Crystal record: Cs2BaPtO4 (I-4m2)

Cs2BaPtO4 was derived from K2BaPtO4 (I-4m2) by replacing K by Cs.

How was it computed?
Our DFT code relaxed the cell in r2SCAN, with our DFT code's soft PAW datasets, plane waves to 500 eV, Gaussian smearing of 0.1 eV. A copy was also relaxed with PBEsol (our DFT code), the machine-learned potential MACE-MPA-0 and OFR2 (VASP).

Computing times, on virtual CPUs of a shared AMD EPYC server
Method | k-points | One run
r2SCAN (our DFT code) | 9×9×9 | 2.3 min on 1 CPU
PBEsol (our DFT code) | 9×9×9 | 87 s on 1 CPU
OFR2 (VASP) | 9×9×9 | not given
r2SCAN+D3(BJ)-ATM (our DFT code) | 9×9×9 | 3.6 min on 2 CPUs
HSE03 (our DFT code) | 7×7×7 | 84 s on 6 CPUs
HSE06 (our DFT code) | 7×7×7 | 96 s on 6 CPUs
MACE-MPA-0 | n/a | under 1 s on 1 CPU
One run is the wall time to compute the 8-atom cell from scratch, at fixed geometry with those k-points, plus any analysis of its bands, orbitals and charges, which differs between methods.

A machine-learned potential finds that this structure, once disturbed, distorts and gains at least 17 meV per atom. OFR2 is an orbital-free form of r2SCAN, made for metals, which takes the density's Laplacian in place of the kinetic energy density. The density of states is a broadened average over interpolated bands, and can be 20% or more from the value at the Fermi level itself.

Where are the atoms?
data_Cs2BaPtO4
_symmetry_space_group_name_H-M 'I-4m2'
_symmetry_Int_Tables_number 119
_cell_length_a 6.669
_cell_length_b 6.669
_cell_length_c 7.337
_cell_angle_alpha 90
_cell_angle_beta 90
_cell_angle_gamma 90
loop_
_atom_site_label
_atom_site_fract_x
_atom_site_fract_y
_atom_site_fract_z
O1 0.2043 0.2957 0.25
Cs1 0 0 0
Cs2 0.5 0 0.25
Ba1 0 0 0.5
Pt1 0 0.5 0.25

What is known of its stability?
At 0 K, r2SCAN finds it unstable, with imaginary vibration at the zone centre (down to 66i cm⁻¹).

What does the calculation predict?
Method | Formation energy (eV/atom) | Volume per atom (Å³) | Density of states at E_F (states/eV per atom) | Highest phonon at Γ (cm⁻¹)
r2SCAN | −1.465 | 20.39 | 1.32 | 684
PBEsol | −1.395 | 19.68 | 1.27 | 681
MACE-MPA-0 | −1.471 | 21.65 | n/a | 614
OFR2 | −1.423 | 19.84 | 1.33 | n/a

It has no band gap in r2SCAN, and the states at the Fermi level are mainly O p and Pt d.